Relaxed structures: Ti5Si3

In Ti5Si3, one Si atom in 12 was replaced by Na, W or Re. All runs used one cell of 32 atoms, in which the atoms and the lattice relaxed.

Na substituting for Si in Ti5Si3 (P63/mcm), 1 in 12, relaxed in r2SCAN:
{"group": "Amm2", "cell": {"a": 10.291, "b": 12.973, "c": 7.485}, "sites": [["Na", "2b", 0.5, 0, 0.6027], ["Si", "2a", 0, 0, 0.6082], ["Si", "4c", 0.2547, 0, 0.3923], ["Si", "4d", 0, 0.1956, 0.196], ["Si", "4e", 0.5, 0.1976, 0.1989], ["Si", "8f", 0.2503, 0.1941, 0.8035], ["Ti", "2a", 0, 0, 0.2506], ["Ti", "2b", 0.5, 0, 0.2219], ["Ti", "4c", 0.2352, 0, 0.7597], ["Ti", "4d", 0, 0.1259, 0.8746], ["Ti", "4e", 0.5, 0.1302, 0.886], ["Ti", "8f", 0.1241, 0.1664, 0.4998], ["Ti", "8f", 0.2482, 0.1264, 0.1254], ["Ti", "8f", 0.3716, 0.1716, 0.4967]]}

Na substituting for Si in Ti5Si3 (P63/mcm), 1 in 12, relaxed in PBEsol:
{"group": "Amm2", "cell": {"a": 10.194, "b": 12.9, "c": 7.442}, "sites": [["Na", "2b", 0.5, 0, 0.6028], ["Si", "2a", 0, 0, 0.6069], ["Si", "4c", 0.2535, 0, 0.3924], ["Si", "4d", 0, 0.196, 0.1962], ["Si", "4e", 0.5, 0.1982, 0.1993], ["Si", "8f", 0.2502, 0.1944, 0.8034], ["Ti", "2a", 0, 0, 0.249], ["Ti", "2b", 0.5, 0, 0.22], ["Ti", "4c", 0.2352, 0, 0.7607], ["Ti", "4d", 0, 0.1253, 0.8748], ["Ti", "4e", 0.5, 0.1299, 0.8867], ["Ti", "8f", 0.1243, 0.1665, 0.4999], ["Ti", "8f", 0.2487, 0.1259, 0.1251], ["Ti", "8f", 0.3717, 0.1712, 0.4968]]}

Na substituting for Si in Ti5Si3 (P63/mcm), 1 in 12, relaxed in r2SCAN+D3(BJ)-ATM:
{"group": "Amm2", "cell": {"a": 10.236, "b": 12.92, "c": 7.458}, "sites": [["Na", "2b", 0.5, 0, 0.6019], ["Si", "2a", 0, 0, 0.608], ["Si", "4c", 0.2544, 0, 0.3925], ["Si", "4d", 0, 0.1958, 0.1963], ["Si", "4e", 0.5, 0.1978, 0.1989], ["Si", "8f", 0.2504, 0.1943, 0.8034], ["Ti", "2a", 0, 0, 0.25], ["Ti", "2b", 0.5, 0, 0.2214], ["Ti", "4c", 0.2356, 0, 0.7605], ["Ti", "4d", 0, 0.1256, 0.875], ["Ti", "4e", 0.5, 0.1293, 0.8858], ["Ti", "8f", 0.1241, 0.1664, 0.4999], ["Ti", "8f", 0.2482, 0.1261, 0.1251], ["Ti", "8f", 0.3717, 0.1711, 0.4967]]}

Na substituting for Si in Ti5Si3 (P63/mcm), 1 in 12, relaxed in HSE06:
{"group": "Amm2", "cell": {"a": 10.269, "b": 12.909, "c": 7.453}, "sites": [["Na", "2b", 0.5, 0, 0.6052], ["Si", "2a", 0, 0, 0.6083], ["Si", "4c", 0.2545, 0, 0.3923], ["Si", "4d", 0, 0.1957, 0.1959], ["Si", "4e", 0.5, 0.1973, 0.1991], ["Si", "8f", 0.2505, 0.1939, 0.8031], ["Ti", "2a", 0, 0, 0.2503], ["Ti", "2b", 0.5, 0, 0.225], ["Ti", "4c", 0.2349, 0, 0.7594], ["Ti", "4d", 0, 0.1257, 0.8746], ["Ti", "4e", 0.5, 0.1304, 0.8867], ["Ti", "8f", 0.1238, 0.1665, 0.4996], ["Ti", "8f", 0.2478, 0.1261, 0.125], ["Ti", "8f", 0.3717, 0.1717, 0.4962]]}

W substituting for Si in Ti5Si3 (P63/mcm), 1 in 12, relaxed in r2SCAN:
{"group": "Amm2", "cell": {"a": 10.272, "b": 12.934, "c": 7.473}, "sites": [["Si", "2b", 0.5, 0, 0.6122], ["Si", "4c", 0.2362, 0, 0.3961], ["Si", "4d", 0, 0.1965, 0.1961], ["Si", "4e", 0.5, 0.1963, 0.1973], ["Si", "8f", 0.253, 0.1962, 0.8058], ["Ti", "2a", 0, 0, 0.2264], ["Ti", "2b", 0.5, 0, 0.2547], ["Ti", "4c", 0.2523, 0, 0.753], ["Ti", "4d", 0, 0.1213, 0.8744], ["Ti", "4e", 0.5, 0.1254, 0.8784], ["Ti", "8f", 0.126, 0.1685, 0.5018], ["Ti", "8f", 0.2538, 0.1249, 0.1259], ["Ti", "8f", 0.3757, 0.1649, 0.5003], ["W", "2a", 0, 0, 0.5804]]}

W substituting for Si in Ti5Si3 (P63/mcm), 1 in 12, relaxed in PBEsol:
{"group": "Amm2", "cell": {"a": 10.172, "b": 12.866, "c": 7.427}, "sites": [["Si", "2a", 0, 0, 0.6111], ["Si", "4c", 0.262, 0, 0.396], ["Si", "4d", 0, 0.1966, 0.1976], ["Si", "4e", 0.5, 0.1969, 0.1966], ["Si", "8f", 0.2475, 0.1965, 0.8058], ["Ti", "2a", 0, 0, 0.2537], ["Ti", "2b", 0.5, 0, 0.2231], ["Ti", "4c", 0.2477, 0, 0.754], ["Ti", "4d", 0, 0.1249, 0.8787], ["Ti", "4e", 0.5, 0.1209, 0.8749], ["Ti", "8f", 0.1245, 0.1651, 0.5006], ["Ti", "8f", 0.2468, 0.1246, 0.1256], ["Ti", "8f", 0.3741, 0.168, 0.5023], ["W", "2b", 0.5, 0, 0.5793]]}

W substituting for Si in Ti5Si3 (P63/mcm), 1 in 12, relaxed in r2SCAN+D3(BJ)-ATM:
{"group": "Amm2", "cell": {"a": 10.218, "b": 12.887, "c": 7.447}, "sites": [["Si", "2b", 0.5, 0, 0.6119], ["Si", "4c", 0.2368, 0, 0.396], ["Si", "4d", 0, 0.1966, 0.1964], ["Si", "4e", 0.5, 0.1964, 0.1976], ["Si", "8f", 0.2528, 0.1963, 0.8057], ["Ti", "2a", 0, 0, 0.2248], ["Ti", "2b", 0.5, 0, 0.2543], ["Ti", "4c", 0.2524, 0, 0.7537], ["Ti", "4d", 0, 0.1211, 0.8748], ["Ti", "4e", 0.5, 0.125, 0.8788], ["Ti", "8f", 0.126, 0.1683, 0.5019], ["Ti", "8f", 0.2537, 0.1247, 0.1256], ["Ti", "8f", 0.3757, 0.165, 0.5004], ["W", "2a", 0, 0, 0.5798]]}

W substituting for Si in Ti5Si3 (P63/mcm), 1 in 12, relaxed in HSE06:
{"group": "Amm2", "cell": {"a": 10.253, "b": 12.871, "c": 7.445}, "sites": [["Si", "2b", 0.5, 0, 0.6127], ["Si", "4c", 0.2346, 0, 0.3964], ["Si", "4d", 0, 0.1965, 0.1965], ["Si", "4e", 0.5, 0.1961, 0.1973], ["Si", "8f", 0.2531, 0.1962, 0.8056], ["Ti", "2a", 0, 0, 0.2276], ["Ti", "2b", 0.5, 0, 0.2545], ["Ti", "4c", 0.2526, 0, 0.7537], ["Ti", "4d", 0, 0.1209, 0.8745], ["Ti", "4e", 0.5, 0.1252, 0.8788], ["Ti", "8f", 0.1259, 0.1688, 0.5015], ["Ti", "8f", 0.2551, 0.1244, 0.1254], ["Ti", "8f", 0.3758, 0.1647, 0.4999], ["W", "2a", 0, 0, 0.581]]}

Re substituting for Si in Ti5Si3 (P63/mcm), 1 in 12, relaxed in r2SCAN:
{"group": "Amm2", "cell": {"a": 10.269, "b": 12.897, "c": 7.471}, "sites": [["Re", "2a", 0, 0, 0.5798], ["Si", "2b", 0.5, 0, 0.6122], ["Si", "4c", 0.2357, 0, 0.3958], ["Si", "4d", 0, 0.1962, 0.1963], ["Si", "4e", 0.5, 0.1965, 0.1971], ["Si", "8f", 0.2527, 0.1963, 0.8058], ["Ti", "2a", 0, 0, 0.2318], ["Ti", "2b", 0.5, 0, 0.2532], ["Ti", "4c", 0.2516, 0, 0.7506], ["Ti", "4d", 0, 0.1211, 0.8745], ["Ti", "4e", 0.5, 0.1251, 0.8785], ["Ti", "8f", 0.1254, 0.1676, 0.5031], ["Ti", "8f", 0.2539, 0.1241, 0.1256], ["Ti", "8f", 0.3752, 0.1644, 0.4998]]}

Re substituting for Si in Ti5Si3 (P63/mcm), 1 in 12, relaxed in PBEsol:
{"group": "Amm2", "cell": {"a": 10.17, "b": 12.83, "c": 7.425}, "sites": [["Re", "2a", 0, 0, 0.5788], ["Si", "2b", 0.5, 0, 0.6112], ["Si", "4c", 0.2373, 0, 0.3957], ["Si", "4d", 0, 0.1966, 0.1967], ["Si", "4e", 0.5, 0.1968, 0.1975], ["Si", "8f", 0.2522, 0.1966, 0.8058], ["Ti", "2a", 0, 0, 0.2281], ["Ti", "2b", 0.5, 0, 0.2528], ["Ti", "4c", 0.2515, 0, 0.7514], ["Ti", "4d", 0, 0.1208, 0.8751], ["Ti", "4e", 0.5, 0.1246, 0.8789], ["Ti", "8f", 0.1253, 0.167, 0.5035], ["Ti", "8f", 0.2533, 0.1239, 0.1253], ["Ti", "8f", 0.375, 0.1647, 0.5001]]}

Re substituting for Si in Ti5Si3 (P63/mcm), 1 in 12, relaxed in r2SCAN+D3(BJ)-ATM:
{"group": "Amm2", "cell": {"a": 10.217, "b": 12.849, "c": 7.445}, "sites": [["Re", "2b", 0.5, 0, 0.5793], ["Si", "2a", 0, 0, 0.6119], ["Si", "4c", 0.2639, 0, 0.3957], ["Si", "4d", 0, 0.1967, 0.1973], ["Si", "4e", 0.5, 0.1964, 0.1965], ["Si", "8f", 0.2474, 0.1964, 0.8057], ["Ti", "2a", 0, 0, 0.2529], ["Ti", "2b", 0.5, 0, 0.2302], ["Ti", "4c", 0.2483, 0, 0.7511], ["Ti", "4d", 0, 0.1248, 0.8789], ["Ti", "4e", 0.5, 0.121, 0.875], ["Ti", "8f", 0.1248, 0.1645, 0.4999], ["Ti", "8f", 0.2462, 0.1239, 0.1253], ["Ti", "8f", 0.3746, 0.1674, 0.5032]]}

Re substituting for Si in Ti5Si3 (P63/mcm), 1 in 12, relaxed in HSE06:
{"group": "Amm2", "cell": {"a": 10.253, "b": 12.828, "c": 7.445}, "sites": [["Re", "2a", 0, 0, 0.5817], ["Si", "2b", 0.5, 0, 0.6125], ["Si", "4c", 0.2339, 0, 0.3963], ["Si", "4d", 0, 0.1962, 0.1964], ["Si", "4e", 0.5, 0.1964, 0.1966], ["Si", "8f", 0.2531, 0.1962, 0.8056], ["Ti", "2a", 0, 0, 0.2357], ["Ti", "2b", 0.5, 0, 0.2515], ["Ti", "4c", 0.2517, 0, 0.7506], ["Ti", "4d", 0, 0.1208, 0.8748], ["Ti", "4e", 0.5, 0.1248, 0.8789], ["Ti", "8f", 0.1254, 0.1681, 0.5029], ["Ti", "8f", 0.2549, 0.1232, 0.1252], ["Ti", "8f", 0.3754, 0.1639, 0.4992]]}

Re substituting for Si in Ti5Si3 (P63/mcm), 1 in 12, relaxed in HSE12:
{"group": "Amm2", "cell": {"a": 10.241, "b": 12.798, "c": 7.433}, "sites": [["Re", "2b", 0.5, 0, 0.5829], ["Si", "2a", 0, 0, 0.6125], ["Si", "4c", 0.2668, 0, 0.3966], ["Si", "4d", 0, 0.1964, 0.1964], ["Si", "4e", 0.5, 0.1962, 0.1965], ["Si", "8f", 0.2466, 0.1962, 0.8053], ["Ti", "2a", 0, 0, 0.2508], ["Ti", "2b", 0.5, 0, 0.2378], ["Ti", "4c", 0.2483, 0, 0.7506], ["Ti", "4d", 0, 0.1247, 0.8789], ["Ti", "4e", 0.5, 0.1208, 0.875], ["Ti", "8f", 0.1245, 0.1637, 0.499], ["Ti", "8f", 0.2449, 0.1229, 0.1251], ["Ti", "8f", 0.3745, 0.1686, 0.5026]]}
